Relaxed structures: GaAl2NAs2

In GaAl2NAs2, every As atom was replaced by P or Sb. Each began in the structure of GaAl2NAs2, and the atoms and the lattice relaxed within its symmetry.

GaAl2NP2 (Imm2), relaxed in PBE (VASP):
{"group": "Imm2", "cell": {"a": 3.67, "b": 11.004, "c": 5.098}, "sites": [["Al", "4d", 0, 0.3569, 0.9689], ["Ga", "2a", 0, 0, 0.0476], ["N", "2b", 0, 0.5, 0.7617], ["P", "4d", 0, 0.1652, 0.7515]]}

GaAl2NP2 (Imm2), held on the lattice of GaAl2NAs2, relaxed in PBE (VASP):
{"group": "Imm2", "cell": {"a": 3.792, "b": 11.352, "c": 5.219}, "sites": [["Al", "4d", 0, 0.3577, 0.0301], ["Ga", "2a", 0, 0, 0.956], ["N", "2b", 0, 0.5, 0.2324], ["P", "4d", 0, 0.1656, 0.2506]]}
